Relaxed structures: Hf2PtSe3Te3

A uniaxial stress strained Hf2PtSe3Te3 along [010]. Positive strain is tensile. Indices refer to the conventional cell of the ordered crystal (Cm). The atoms and the rest of the lattice relaxed, so that the only stress is the imposed one.

Hf2PtSe3Te3 (Cm), -1% uniaxial strain along [010], relaxed in r2SCAN+D3(BJ):
{"group": "Cm", "cell": {"a": 14.58, "b": 3.831, "c": 9.019, "beta": 107.42}, "sites": [["Hf", "2a", 0.0003, 0, 0.0109], ["Hf", "2a", 0.173, 0.5, 0.3527], ["Pt", "2a", 0.3276, 0, 0.6554], ["Se", "2a", 0.0058, 0.5, 0.8041], ["Se", "2a", 0.143, 0, 0.5305], ["Se", "2a", 0.4795, 0, 0.2036], ["Te", "2a", 0.2021, 0, 0.1232], ["Te", "2a", 0.2954, 0.5, 0.8433], ["Te", "2a", 0.3732, 0.5, 0.4763]]}

Hf2PtSe3Te3 (Cm), -1% uniaxial strain along [010], relaxed in rVV10:
{"group": "Cm", "cell": {"a": 14.627, "b": 3.892, "c": 9.051, "beta": 106.68}, "sites": [["Hf", "2a", 0.0016, 0, 0.0132], ["Hf", "2a", 0.1744, 0.5, 0.3569], ["Pt", "2a", 0.3265, 0, 0.652], ["Se", "2a", 0.007, 0.5, 0.8032], ["Se", "2a", 0.1391, 0, 0.5317], ["Se", "2a", 0.4783, 0, 0.2059], ["Te", "2a", 0.2036, 0, 0.1217], ["Te", "2a", 0.2945, 0.5, 0.8452], ["Te", "2a", 0.3751, 0.5, 0.4703]]}

Hf2PtSe3Te3 (Cm), -2% uniaxial strain along [010], relaxed in r2SCAN+D3(BJ):
{"group": "Cm", "cell": {"a": 14.594, "b": 3.792, "c": 9.074, "beta": 107.62}, "sites": [["Hf", "2a", 0.0002, 0, 0.0115], ["Hf", "2a", 0.1736, 0.5, 0.3527], ["Pt", "2a", 0.3275, 0, 0.6549], ["Se", "2a", 0.0056, 0.5, 0.8045], ["Se", "2a", 0.1428, 0, 0.5301], ["Se", "2a", 0.4794, 0, 0.2038], ["Te", "2a", 0.202, 0, 0.1233], ["Te", "2a", 0.2951, 0.5, 0.843], ["Te", "2a", 0.3737, 0.5, 0.4763]]}

Hf2PtSe3Te3 (Cm), -2% uniaxial strain along [010], relaxed in rVV10:
{"group": "Cm", "cell": {"a": 14.644, "b": 3.852, "c": 9.106, "beta": 106.87}, "sites": [["Hf", "2a", 0.0015, 0, 0.0137], ["Hf", "2a", 0.1749, 0.5, 0.3566], ["Pt", "2a", 0.3264, 0, 0.6518], ["Se", "2a", 0.0068, 0.5, 0.8035], ["Se", "2a", 0.1389, 0, 0.5313], ["Se", "2a", 0.4781, 0, 0.2059], ["Te", "2a", 0.2035, 0, 0.1219], ["Te", "2a", 0.2943, 0.5, 0.845], ["Te", "2a", 0.3755, 0.5, 0.4703]]}

Hf2PtSe3Te3 (Cm), -3% uniaxial strain along [010], relaxed in r2SCAN+D3(BJ):
{"group": "Cm", "cell": {"a": 14.607, "b": 3.754, "c": 9.124, "beta": 107.8}, "sites": [["Hf", "2a", 0.0001, 0, 0.0122], ["Hf", "2a", 0.1743, 0.5, 0.3528], ["Pt", "2a", 0.3272, 0, 0.6544], ["Se", "2a", 0.0053, 0.5, 0.8048], ["Se", "2a", 0.1426, 0, 0.5297], ["Se", "2a", 0.4794, 0, 0.2042], ["Te", "2a", 0.202, 0, 0.1232], ["Te", "2a", 0.2948, 0.5, 0.8428], ["Te", "2a", 0.3743, 0.5, 0.476]]}

Hf2PtSe3Te3 (Cm), -3% uniaxial strain along [010], relaxed in rVV10:
{"group": "Cm", "cell": {"a": 14.664, "b": 3.813, "c": 9.16, "beta": 107.06}, "sites": [["Hf", "2a", 0.0014, 0, 0.0142], ["Hf", "2a", 0.1755, 0.5, 0.3566], ["Pt", "2a", 0.3262, 0, 0.6514], ["Se", "2a", 0.0065, 0.5, 0.8037], ["Se", "2a", 0.1388, 0, 0.531], ["Se", "2a", 0.4781, 0, 0.2061], ["Te", "2a", 0.2035, 0, 0.122], ["Te", "2a", 0.2942, 0.5, 0.8449], ["Te", "2a", 0.3759, 0.5, 0.4702]]}

Hf2PtSe3Te3 (Cm), -3% uniaxial strain along [010], other dimensions held, relaxed in r2SCAN+D3(BJ):
{"group": "Cm", "cell": {"a": 14.562, "b": 3.754, "c": 8.971, "beta": 107.25}, "sites": [["Hf", "2a", 0.0006, 0, 0.0123], ["Hf", "2a", 0.175, 0.5, 0.355], ["Pt", "2a", 0.3266, 0, 0.6528], ["Se", "2a", 0.005, 0.5, 0.8012], ["Se", "2a", 0.1417, 0, 0.5337], ["Se", "2a", 0.4796, 0, 0.2071], ["Te", "2a", 0.2019, 0, 0.1206], ["Te", "2a", 0.2951, 0.5, 0.8455], ["Te", "2a", 0.3745, 0.5, 0.4717]]}

Hf2PtSe3Te3 (Cm), -3% uniaxial strain along [010], other dimensions held, relaxed in rVV10:
{"group": "Cm", "cell": {"a": 14.612, "b": 3.813, "c": 8.995, "beta": 106.48}, "sites": [["Hf", "2a", 0.0018, 0, 0.0138], ["Hf", "2a", 0.176, 0.5, 0.3589], ["Pt", "2a", 0.3255, 0, 0.6498], ["Se", "2a", 0.0064, 0.5, 0.7998], ["Se", "2a", 0.1379, 0, 0.5354], ["Se", "2a", 0.4784, 0, 0.2089], ["Te", "2a", 0.2035, 0, 0.1196], ["Te", "2a", 0.2944, 0.5, 0.8478], ["Te", "2a", 0.3761, 0.5, 0.4659]]}
